Relaxed structures: ZnS

Films of ZnS with (11-20) faces were cut to different thicknesses. Each has the bulk's composition, and bare surfaces. The in-plane lattice was held at the bulk's, and all atoms relaxed.

The (11-20) surface of ZnS (P63mc), 11.3 Å film, relaxed in PBEsol (VASP):
24
Lattice="6.2123 0 0 0 6.5526 0 0 0 22.4576" pbc="T T F"
S 5.447 1.178 6.363
S 2.341 5.375 6.363
Zn 3.331 0.746 6.938
Zn 0.225 5.807 6.938
Zn 6.171 2.173 8.304
Zn 3.065 4.38 8.304
S 2.301 2.179 8.395
S 5.407 4.373 8.395
Zn 3.071 1.094 10.316
S 5.403 1.102 10.252
S 2.297 5.451 10.252
Zn 6.177 5.458 10.316
Zn 6.177 2.182 12.142
Zn 3.071 4.371 12.142
S 2.297 2.175 12.206
S 5.403 4.378 12.206
S 5.407 1.097 14.062
S 2.301 5.455 14.062
Zn 3.065 1.104 14.154
Zn 6.171 5.449 14.154
Zn 0.225 2.53 15.52
Zn 3.331 4.022 15.52
S 2.341 2.098 16.094
S 5.447 4.454 16.094
